Relaxed structures: Ca2Rh3Pt

In Ca2Rh3Pt, one Rh atom in 12 was replaced by Co, Ni or Ag. All runs used one cell of 24 atoms, in which the atoms and the lattice relaxed.

Co substituting for Rh in Ca2Rh3Pt (R-3m), 1 in 12, spin-polarized, relaxed in r2SCAN:
{"group": "C2/m", "cell": {"a": 10.628, "b": 10.65, "c": 7.524, "beta": 91.67}, "sites": [["Ca", "4i", 0.1264, 0.5, 0.6248], ["Ca", "4i", 0.1269, 0, 0.6216], ["Ca", "8j", 0.1249, 0.2517, 0.8746], ["Co", "2a", 0, 0, 0], ["Pt", "4h", 0, 0.251, 0.5], ["Pt", "4i", 0.2473, 0, 0.998], ["Rh", "2b", 0, 0.5, 0], ["Rh", "4f", 0.25, 0.25, 0.5], ["Rh", "8j", 0.1227, 0.1243, 0.2473], ["Rh", "8j", 0.1246, 0.3754, 0.2507]]}

Co substituting for Rh in Ca2Rh3Pt (R-3m), 1 in 12, spin-polarized, relaxed in PBEsol:
{"group": "C2/m", "cell": {"a": 10.56, "b": 10.571, "c": 7.449, "beta": 91.65}, "sites": [["Ca", "4i", 0.1264, 0, 0.622], ["Ca", "4i", 0.1268, 0.5, 0.6253], ["Ca", "8j", 0.1249, 0.2511, 0.8751], ["Co", "2a", 0, 0, 0], ["Pt", "4h", 0, 0.2503, 0.5], ["Pt", "4i", 0.2464, 0, 0.9968], ["Rh", "2b", 0, 0.5, 0], ["Rh", "4f", 0.25, 0.25, 0.5], ["Rh", "8j", 0.1207, 0.1247, 0.2447], ["Rh", "8j", 0.125, 0.3748, 0.2499]]}

Ni substituting for Rh in Ca2Rh3Pt (R-3m), 1 in 12, relaxed in r2SCAN:
{"group": "C2/m", "cell": {"a": 10.62, "b": 10.605, "c": 7.522, "beta": 91.35}, "sites": [["Ca", "4i", 0.1257, 0, 0.6236], ["Ca", "4i", 0.1265, 0.5, 0.6251], ["Ca", "8j", 0.1245, 0.2502, 0.8756], ["Ni", "2a", 0, 0, 0], ["Pt", "4h", 0, 0.2502, 0.5], ["Pt", "4i", 0.2463, 0, 0.9982], ["Rh", "2b", 0, 0.5, 0], ["Rh", "4f", 0.25, 0.25, 0.5], ["Rh", "8j", 0.1223, 0.1238, 0.247], ["Rh", "8j", 0.125, 0.375, 0.2501]]}

Ni substituting for Rh in Ca2Rh3Pt (R-3m), 1 in 12, relaxed in PBEsol:
{"group": "C2/m", "cell": {"a": 10.549, "b": 10.535, "c": 7.473, "beta": 91.2}, "sites": [["Ca", "4i", 0.1256, 0, 0.6238], ["Ca", "4i", 0.1264, 0.5, 0.6251], ["Ca", "8j", 0.1245, 0.25, 0.8757], ["Ni", "2a", 0, 0, 0], ["Pt", "4h", 0, 0.2501, 0.5], ["Pt", "4i", 0.2467, 0, 0.9986], ["Rh", "2b", 0, 0.5, 0], ["Rh", "4f", 0.25, 0.25, 0.5], ["Rh", "8j", 0.1227, 0.1239, 0.2474], ["Rh", "8j", 0.1251, 0.375, 0.2501]]}

Ag substituting for Rh in Ca2Rh3Pt (R-3m), 1 in 12, relaxed in r2SCAN:
{"group": "C2/m", "cell": {"a": 10.733, "b": 10.633, "c": 7.574, "beta": 90.61}, "sites": [["Ag", "2a", 0, 0, 0], ["Ca", "4i", 0.1231, 0.5, 0.6218], ["Ca", "4i", 0.1272, 0, 0.6208], ["Ca", "8j", 0.1253, 0.2521, 0.8741], ["Pt", "4h", 0, 0.2506, 0.5], ["Pt", "4i", 0.2451, 0.5, 0.9947], ["Rh", "2b", 0, 0.5, 0], ["Rh", "4f", 0.25, 0.25, 0.5], ["Rh", "8j", 0.1247, 0.3755, 0.2508], ["Rh", "8j", 0.131, 0.1244, 0.2557]]}

Ag substituting for Rh in Ca2Rh3Pt (R-3m), 1 in 12, relaxed in PBEsol:
{"group": "C2/m", "cell": {"a": 10.657, "b": 10.563, "c": 7.524, "beta": 90.5}, "sites": [["Ag", "2a", 0, 0, 0], ["Ca", "4i", 0.1232, 0.5, 0.622], ["Ca", "4i", 0.1269, 0, 0.6213], ["Ca", "8j", 0.1252, 0.2518, 0.8743], ["Pt", "4h", 0, 0.2505, 0.5], ["Pt", "4i", 0.2452, 0.5, 0.9947], ["Rh", "2b", 0, 0.5, 0], ["Rh", "4f", 0.25, 0.25, 0.5], ["Rh", "8j", 0.1247, 0.3754, 0.2508], ["Rh", "8j", 0.1309, 0.1244, 0.2556]]}
